Computed properties of Hg2Pt2Ga (Immm)

This crystal was derived from Mg2Pt2Ga (Immm) by replacing Mg by Hg.

VASP relaxed the cell in r2SCAN, with PBE PAW potentials (Ga_d, Pt, Hg), a 520 eV cutoff, Gaussian smearing of 0.1 eV. A copy was also relaxed with PBEsol (VASP) and the machine-learned potential PET-MAD-S 1.6.

Computing times, on virtual CPUs of a shared Intel Xeon server
Method | k-points | One run
r2SCAN (VASP) | 11×11×11 | not given
r2SCAN (GPAW) | 11×11×11 | 4.4 min on 8 CPUs
PBEsol (VASP) | 11×11×11 | not given
rSCAN (VASP) | 11×11×11 | not given
mBEEF (VASP) | 11×11×11 | not given
PET-MAD-S 1.6 | n/a | under 1 s on 1 CPU
One run is the wall time to compute the 5-atom cell from scratch, at fixed geometry with those k-points, plus any analysis of its bands, orbitals and charges, which differs between methods.

The density of states is a broadened average over interpolated bands, and can be 20% or more from the value at the Fermi level itself.

data_Hg2Pt2Ga
_symmetry_space_group_name_H-M 'Immm'
_symmetry_Int_Tables_number 71
_cell_length_a 3.991
_cell_length_b 5.59
_cell_length_c 8.49
_cell_angle_alpha 90
_cell_angle_beta 90
_cell_angle_gamma 90
loop_
_atom_site_label
_atom_site_fract_x
_atom_site_fract_y
_atom_site_fract_z
Hg1 0 0 0.2984
Ga1 0.5 0 0
Pt1 0 0.2606 0

Method | Formation energy (eV/atom) | Volume per atom (Å³) | Bulk modulus (GPa) | Density of states at E_F (states/eV per atom)
r2SCAN | −0.231 | 18.94 | n/a | 0.34
PBEsol | −0.229 | 18.36 | n/a | 0.35
PET-MAD-S 1.6 | −0.248 | 18.99 | 110 | n/a

It has no band gap in r2SCAN.

At 0 K, PET-MAD-S 1.6 finds a vibration that is very soft or unstable.